Relaxed structures: Co2P2O7

Films of Co2P2O7 with (110) faces were cut to different thicknesses. Each has the bulk's composition, and bare surfaces. The in-plane lattice was held at the bulk's, and all atoms relaxed.

Co2P2O7 (C2/m), spin-polarized, relaxed in HSE06:
{"group": "C2/m", "cell": {"a": 6.533, "b": 8.396, "c": 4.488, "beta": 103.32}, "sites": [["Co", "4g", 0, 0.3147, 0], ["O", "2c", 0, 0, 0.5], ["O", "4i", 0.123, 0.5, 0.2909], ["O", "8j", 0.2237, 0.1508, 0.2195], ["P", "4i", 0.2155, 0, 0.4037]]}

The (110) surface of Co2P2O7 (C2/m), 5.0 Å film, spin-polarized, relaxed in HSE06:
11
Lattice="4.4882 -0.0246 0 -0.7256 5.2694 0 0 0 16.8252" pbc="T T F"
O 3.163 2.858 6.447
O 1.493 0.87 6.481
Co -0.072 4.37 7.032
P 2.175 2.007 7.213
O 1.173 2.987 7.9
O 2.935 1.294 8.413
O -0.517 4.895 8.925
P 3.695 0.582 9.612
Co 0.728 3.512 9.794
O -0.112 1.743 10.345
O 1.981 4.999 10.378

The (110) surface of Co2P2O7 (C2/m), 5.0 Å film, spin-polarized, relaxed in PBEsol:
11
Lattice="4.5498 -0.0003 0 -0.7074 5.1506 0 0 0 16.8252" pbc="T T F"
O 3.204 2.838 6.44
O 1.517 0.824 6.474
Co -0.063 4.253 7.042
P 2.206 1.973 7.205
O 1.174 2.942 7.901
O 2.982 1.282 8.413
O -0.467 4.772 8.924
P 3.758 0.59 9.621
Co 0.77 3.461 9.784
O -0.103 1.739 10.351
O 2.052 4.876 10.385

The (110) surface of Co2P2O7 (C2/m), 5.0 Å film, spin-polarized, relaxed in r2SCAN:
11
Lattice="4.473 -0.0181 0 -0.7157 5.248 0 0 0 16.8252" pbc="T T F"
O 3.153 2.852 6.441
O 1.477 0.859 6.477
Co -0.078 4.351 7.038
P 2.163 1.998 7.208
O 1.156 2.976 7.901
O 2.927 1.293 8.413
O -0.492 4.877 8.924
P 3.69 0.589 9.617
Co 0.742 3.502 9.787
O -0.097 1.746 10.348
O 1.985 4.982 10.385

The (110) surface of Co2P2O7 (C2/m), 10.0 Å film, spin-polarized, relaxed in HSE06:
22
Lattice="4.4882 -0.0246 0 -0.7256 5.2694 0 0 0 21.8137" pbc="T T F"
O 3.088 2.839 6.365
O 1.583 0.741 6.627
Co -0.058 4.235 7.04
P 2.199 1.979 7.236
O 1.172 2.894 7.961
O 3.164 1.483 8.416
O 3.723 4.619 8.841
P 3.648 0.464 9.507
Co 0.714 3.312 9.974
O 1.71 5.145 10.207
O 0.006 1.361 10.42
O 2.065 2.559 11.394
O -0.364 4.044 11.606
Co 1.358 0.608 11.84
P 2.912 3.431 12.307
O 2.111 4.545 12.973
O 3.396 2.412 13.397
O 0.899 1.025 13.853
P -0.127 1.941 14.578
Co 1.404 4.954 14.774
O 0.488 3.178 15.187
O 3.472 1.055 15.448

The (110) surface of Co2P2O7 (C2/m), 10.0 Å film, spin-polarized, relaxed in PBEsol:
22
Lattice="4.5498 -0.0003 0 -0.7074 5.1506 0 0 0 21.8137" pbc="T T F"
O 3.173 2.855 6.372
O 1.634 0.735 6.654
Co 0.015 4.13 7.077
P 2.279 1.979 7.249
O 1.255 2.887 8.019
O 3.317 1.475 8.382
O 3.863 4.475 8.885
P 3.746 0.468 9.508
Co 0.715 3.303 10.041
O 1.784 5.039 10.175
O 0.027 1.351 10.449
O 2.094 2.494 11.364
O -0.37 3.957 11.639
Co 1.406 0.542 11.772
P 2.925 3.377 12.306
O 2.1 4.521 12.929
O 3.354 2.37 13.432
O 0.866 0.958 13.794
P -0.158 1.866 14.565
Co 1.398 4.866 14.737
O 0.487 3.11 15.16
O 3.498 0.99 15.442

The (110) surface of Co2P2O7 (C2/m), 10.0 Å film, spin-polarized, relaxed in r2SCAN:
22
Lattice="4.473 -0.0181 0 -0.7157 5.248 0 0 0 21.8137" pbc="T T F"
O 3.09 2.844 6.368
O 1.583 0.738 6.643
Co -0.049 4.223 7.053
P 2.203 1.981 7.244
O 1.176 2.899 7.976
O 3.181 1.496 8.421
O 3.725 4.596 8.857
P 3.64 0.47 9.52
Co 0.712 3.301 9.967
O 1.699 5.133 10.207
O 0.009 1.358 10.443
O 2.061 2.55 11.37
O -0.345 4.022 11.606
Co 1.358 0.606 11.847
P 2.904 3.42 12.293
O 2.102 4.541 12.957
O 3.362 2.393 13.392
O 0.895 1.009 13.838
P -0.133 1.927 14.57
Co 1.403 4.932 14.76
O 0.488 3.169 15.171
O 3.454 1.045 15.446

The (110) surface of Co2P2O7 (C2/m), 15.0 Å film, spin-polarized, relaxed in HSE06:
33
Lattice="4.4882 -0.0246 0 -0.7256 5.2694 0 0 0 26.8021" pbc="T T F"
O 3.062 2.784 6.335
O 1.564 0.686 6.587
Co -0.079 4.181 6.995
P 2.171 1.924 7.203
O 1.141 2.837 7.927
O 3.123 1.436 8.396
O 3.702 4.577 8.785
P 3.625 0.406 9.47
Co 0.678 3.244 9.945
O 1.686 5.068 10.162
O -0.024 1.313 10.384
O 2.024 2.468 11.503
O -0.482 4.049 11.475
Co 1.346 0.501 11.811
P 2.88 3.431 12.305
O 2.049 4.488 13.015
O 3.625 2.601 13.401
O 0.713 0.738 13.787
P -0.118 1.795 14.497
Co 1.416 4.725 14.991
O 3.244 1.177 15.327
O 0.738 2.758 15.299
O 2.786 3.913 16.418
O 1.076 0.158 16.64
Co 2.084 1.982 16.857
P 3.625 4.795 17.332
O 3.548 0.624 18.017
O -0.361 3.79 18.406
O 1.621 2.389 18.875
P 0.591 3.302 19.599
Co 2.841 1.045 19.808
O 1.198 4.54 20.215
O -0.3 2.442 20.467
